Relaxed structures: Pd2ZnIn

In Pd2ZnIn, one In atom in 8 was replaced by Mg or Cd. All runs used one cell of 32 atoms, in which the atoms and the lattice relaxed.

Pd2ZnIn (P4/mmm), relaxed in r2SCAN:
{"group": "P4/mmm", "cell": {"a": 3.054, "c": 6.724}, "sites": [["In", "1d", 0.5, 0.5, 0.5], ["Pd", "2g", 0, 0, 0.2271], ["Zn", "1c", 0.5, 0.5, 0]]}

Pd2ZnIn (P4/mmm), relaxed in HISS:
{"group": "P4/mmm", "cell": {"a": 3.063, "c": 6.696}, "sites": [["In", "1d", 0.5, 0.5, 0.5], ["Pd", "2g", 0, 0, 0.2307], ["Zn", "1c", 0.5, 0.5, 0]]}

Pd2ZnIn (P4/mmm), relaxed in HSE06:
{"group": "P4/mmm", "cell": {"a": 3.067, "c": 6.737}, "sites": [["In", "1d", 0.5, 0.5, 0.5], ["Pd", "2g", 0, 0, 0.23], ["Zn", "1c", 0.5, 0.5, 0]]}

Mg substituting for In in Pd2ZnIn (P4/mmm), 1 in 8, relaxed in r2SCAN:
{"group": "I4/mmm", "cell": {"a": 8.589, "c": 13.51}, "sites": [["In", "2b", 0, 0, 0.5], ["In", "4c", 0, 0.5, 0], ["In", "8h", 0.2467, 0.2467, 0], ["Mg", "2a", 0, 0, 0], ["Pd", "16n", 0, 0.2494, 0.3638], ["Pd", "16n", 0, 0.2502, 0.1363], ["Zn", "4d", 0, 0.5, 0.25], ["Zn", "4e", 0, 0, 0.2478], ["Zn", "8f", 0.25, 0.25, 0.25]]}

Mg substituting for In in Pd2ZnIn (P4/mmm), 1 in 8, relaxed in PBEsol:
{"group": "I4/mmm", "cell": {"a": 8.516, "c": 13.5}, "sites": [["In", "2b", 0, 0, 0.5], ["In", "4c", 0, 0.5, 0], ["In", "8h", 0.2466, 0.2466, 0], ["Mg", "2a", 0, 0, 0], ["Pd", "16n", 0, 0.2494, 0.3639], ["Pd", "16n", 0, 0.2504, 0.1364], ["Zn", "4d", 0, 0.5, 0.25], ["Zn", "4e", 0, 0, 0.248], ["Zn", "8f", 0.25, 0.25, 0.25]]}

Mg substituting for In in Pd2ZnIn (P4/mmm), 1 in 8, relaxed in HSE06:
{"group": "I4/mmm", "cell": {"a": 8.625, "c": 13.538}, "sites": [["In", "2b", 0, 0, 0.5], ["In", "4c", 0, 0.5, 0], ["In", "8h", 0.2472, 0.2472, 0], ["Mg", "2a", 0, 0, 0], ["Pd", "16n", 0, 0.2495, 0.365], ["Pd", "16n", 0, 0.2502, 0.1347], ["Zn", "4d", 0, 0.5, 0.25], ["Zn", "4e", 0, 0, 0.2479], ["Zn", "8f", 0.25, 0.25, 0.25]]}

Cd substituting for In in Pd2ZnIn (P4/mmm), 1 in 8, relaxed in r2SCAN:
{"group": "I4/mmm", "cell": {"a": 8.591, "c": 13.562}, "sites": [["Cd", "2a", 0, 0, 0], ["In", "2b", 0, 0, 0.5], ["In", "4c", 0, 0.5, 0], ["In", "8h", 0.247, 0.247, 0], ["Pd", "16n", 0, 0.2492, 0.3641], ["Pd", "16n", 0, 0.2519, 0.1378], ["Zn", "4d", 0, 0.5, 0.25], ["Zn", "4e", 0, 0, 0.2488], ["Zn", "8f", 0.25, 0.25, 0.25]]}

Cd substituting for In in Pd2ZnIn (P4/mmm), 1 in 8, relaxed in PBEsol:
{"group": "I4/mmm", "cell": {"a": 8.501, "c": 13.597}, "sites": [["Cd", "2a", 0, 0, 0], ["In", "2b", 0, 0, 0.5], ["In", "4c", 0, 0.5, 0], ["In", "8h", 0.2468, 0.2468, 0], ["Pd", "16n", 0, 0.2494, 0.364], ["Pd", "16n", 0, 0.2516, 0.1379], ["Zn", "4d", 0, 0.5, 0.25], ["Zn", "4e", 0, 0, 0.249], ["Zn", "8f", 0.25, 0.25, 0.25]]}

Cd substituting for In in Pd2ZnIn (P4/mmm), 1 in 8, relaxed in HISS:
{"group": "I4/mmm", "cell": {"a": 8.62, "c": 13.504}, "sites": [["Cd", "2a", 0, 0, 0], ["In", "2b", 0, 0, 0.5], ["In", "4c", 0, 0.5, 0], ["In", "8h", 0.2471, 0.2471, 0], ["Pd", "16n", 0, 0.2492, 0.3658], ["Pd", "16n", 0, 0.2525, 0.1362], ["Zn", "4d", 0, 0.5, 0.25], ["Zn", "4e", 0, 0, 0.2487], ["Zn", "8f", 0.25, 0.25, 0.25]]}

Cd substituting for In in Pd2ZnIn (P4/mmm), 1 in 8, relaxed in HSE06:
{"group": "I4/mmm", "cell": {"a": 8.624, "c": 13.601}, "sites": [["Cd", "2a", 0, 0, 0], ["In", "2b", 0, 0, 0.5], ["In", "4c", 0, 0.5, 0], ["In", "8h", 0.247, 0.247, 0], ["Pd", "16n", 0, 0.2492, 0.3655], ["Pd", "16n", 0, 0.2524, 0.1366], ["Zn", "4d", 0, 0.5, 0.25], ["Zn", "4e", 0, 0, 0.2487], ["Zn", "8f", 0.25, 0.25, 0.25]]}
